Relaxed structures: Ba2SrPbSe4

Biaxial strain was applied to Ba2SrPbSe4 in the (001) plane. Positive strain is tensile. Indices refer to the conventional cell of the ordered crystal (P2/m). The atoms and the rest of the lattice relaxed, so that the only stress is the imposed one.

Ba2SrPbSe4 (P2/m), relaxed in LDA (SIESTA):
{"group": "P2/m", "cell": {"a": 7.697, "b": 4.467, "c": 7.747, "beta": 109.51}, "sites": [["Ba", "1a", 0, 0, 0], ["Ba", "1f", 0, 0.5, 0.5], ["Pb", "1g", 0.5, 0, 0.5], ["Se", "2m", 0.2638, 0, 0.7559], ["Se", "2n", 0.2629, 0.5, 0.2529], ["Sr", "1e", 0.5, 0.5, 0]]}

Ba2SrPbSe4 (P2/m), +0.75% biaxial strain in the (001) plane, relaxed in r2SCAN (our DFT code):
{"group": "P2/m", "cell": {"a": 7.852, "b": 4.59, "c": 7.929, "beta": 109.74}, "sites": [["Ba", "1a", 0, 0, 0], ["Ba", "1e", 0.5, 0.5, 0], ["Pb", "1g", 0.5, 0, 0.5], ["Se", "2m", 0.2455, 0, 0.7363], ["Se", "2n", 0.254, 0.5, 0.2634], ["Sr", "1f", 0, 0.5, 0.5]]}

Ba2SrPbSe4 (P2/m), +0.75% biaxial strain in the (001) plane, relaxed in PBEsol (our DFT code):
{"group": "P2/m", "cell": {"a": 7.744, "b": 4.527, "c": 7.817, "beta": 109.75}, "sites": [["Ba", "1a", 0, 0, 0], ["Ba", "1e", 0.5, 0.5, 0], ["Pb", "1g", 0.5, 0, 0.5], ["Se", "2m", 0.2456, 0, 0.7368], ["Se", "2n", 0.2538, 0.5, 0.2628], ["Sr", "1f", 0, 0.5, 0.5]]}

Ba2SrPbSe4 (P2/m), +0.75% biaxial strain in the (001) plane, relaxed in LDA (SIESTA):
{"group": "P2/m", "cell": {"a": 7.698, "b": 4.5, "c": 7.755, "beta": 109.79}, "sites": [["Ba", "1a", 0, 0, 0], ["Ba", "1e", 0.5, 0.5, 0], ["Pb", "1g", 0.5, 0, 0.5], ["Se", "2m", 0.2444, 0, 0.7363], ["Se", "2n", 0.2528, 0.5, 0.2627], ["Sr", "1f", 0, 0.5, 0.5]]}

Ba2SrPbSe4 (P2/m), +1.5% biaxial strain in the (001) plane, relaxed in r2SCAN (our DFT code):
{"group": "P2/m", "cell": {"a": 7.808, "b": 4.624, "c": 7.988, "beta": 110.01}, "sites": [["Ba", "1a", 0, 0, 0], ["Ba", "1e", 0.5, 0.5, 0], ["Pb", "1g", 0.5, 0, 0.5], ["Se", "2m", 0.2458, 0, 0.7365], ["Se", "2n", 0.2538, 0.5, 0.2633], ["Sr", "1f", 0, 0.5, 0.5]]}

Ba2SrPbSe4 (P2/m), +1.5% biaxial strain in the (001) plane, relaxed in PBEsol (our DFT code):
{"group": "P2/m", "cell": {"a": 7.696, "b": 4.561, "c": 7.875, "beta": 110.02}, "sites": [["Ba", "1a", 0, 0, 0], ["Ba", "1e", 0.5, 0.5, 0], ["Pb", "1g", 0.5, 0, 0.5], ["Se", "2m", 0.246, 0, 0.7369], ["Se", "2n", 0.2536, 0.5, 0.2627], ["Sr", "1f", 0, 0.5, 0.5]]}

Ba2SrPbSe4 (P2/m), +1.5% biaxial strain in the (001) plane, relaxed in LDA (SIESTA):
{"group": "P2/m", "cell": {"a": 7.647, "b": 4.534, "c": 7.813, "beta": 110.07}, "sites": [["Ba", "1a", 0, 0, 0], ["Ba", "1e", 0.5, 0.5, 0], ["Pb", "1g", 0.5, 0, 0.5], ["Se", "2m", 0.2446, 0, 0.7365], ["Se", "2n", 0.2526, 0.5, 0.2626], ["Sr", "1f", 0, 0.5, 0.5]]}

Ba2SrPbSe4 (P2/m), +2.25% biaxial strain in the (001) plane, relaxed in r2SCAN (our DFT code):
{"group": "P2/m", "cell": {"a": 7.763, "b": 4.658, "c": 8.047, "beta": 110.28}, "sites": [["Ba", "1a", 0, 0, 0], ["Ba", "1e", 0.5, 0.5, 0], ["Pb", "1g", 0.5, 0, 0.5], ["Se", "2m", 0.2462, 0, 0.7366], ["Se", "2n", 0.2535, 0.5, 0.2632], ["Sr", "1f", 0, 0.5, 0.5]]}

Ba2SrPbSe4 (P2/m), +2.25% biaxial strain in the (001) plane, relaxed in PBEsol (our DFT code):
{"group": "P2/m", "cell": {"a": 7.648, "b": 4.595, "c": 7.934, "beta": 110.31}, "sites": [["Ba", "1a", 0, 0, 0], ["Ba", "1e", 0.5, 0.5, 0], ["Pb", "1g", 0.5, 0, 0.5], ["Se", "2m", 0.2463, 0, 0.7371], ["Se", "2n", 0.2534, 0.5, 0.2625], ["Sr", "1f", 0, 0.5, 0.5]]}

Ba2SrPbSe4 (P2/m), +2.25% biaxial strain in the (001) plane, relaxed in LDA (SIESTA):
{"group": "P2/m", "cell": {"a": 7.596, "b": 4.567, "c": 7.87, "beta": 110.35}, "sites": [["Ba", "1a", 0, 0, 0], ["Ba", "1e", 0.5, 0.5, 0], ["Pb", "1g", 0.5, 0, 0.5], ["Se", "2m", 0.2449, 0, 0.7366], ["Se", "2n", 0.2525, 0.5, 0.2624], ["Sr", "1f", 0, 0.5, 0.5]]}

Ba2SrPbSe4 (P2/m), +2.25% biaxial strain in the (001) plane, other dimensions held, relaxed in r2SCAN (our DFT code):
{"group": "P2/m", "cell": {"a": 7.916, "b": 4.658, "c": 8.047, "beta": 109.88}, "sites": [["Ba", "1a", 0, 0, 0], ["Ba", "1e", 0.5, 0.5, 0], ["Pb", "1g", 0.5, 0, 0.5], ["Se", "2m", 0.2459, 0, 0.7367], ["Se", "2n", 0.2538, 0.5, 0.2632], ["Sr", "1f", 0, 0.5, 0.5]]}

Ba2SrPbSe4 (P2/m), +2.25% biaxial strain in the (001) plane, other dimensions held, relaxed in PBEsol (our DFT code):
{"group": "P2/m", "cell": {"a": 7.812, "b": 4.595, "c": 7.934, "beta": 109.88}, "sites": [["Ba", "1a", 0, 0, 0], ["Ba", "1e", 0.5, 0.5, 0], ["Pb", "1g", 0.5, 0, 0.5], ["Se", "2m", 0.2461, 0, 0.7372], ["Se", "2n", 0.2538, 0.5, 0.2626], ["Sr", "1f", 0, 0.5, 0.5]]}

Ba2SrPbSe4 (P2/m), +2.25% biaxial strain in the (001) plane, other dimensions held, relaxed in LDA (SIESTA):
{"group": "P2/m", "cell": {"a": 7.767, "b": 4.567, "c": 7.87, "beta": 109.91}, "sites": [["Ba", "1a", 0, 0, 0], ["Ba", "1e", 0.5, 0.5, 0], ["Pb", "1g", 0.5, 0, 0.5], ["Se", "2m", 0.2447, 0, 0.7368], ["Se", "2n", 0.2528, 0.5, 0.2624], ["Sr", "1f", 0, 0.5, 0.5]]}
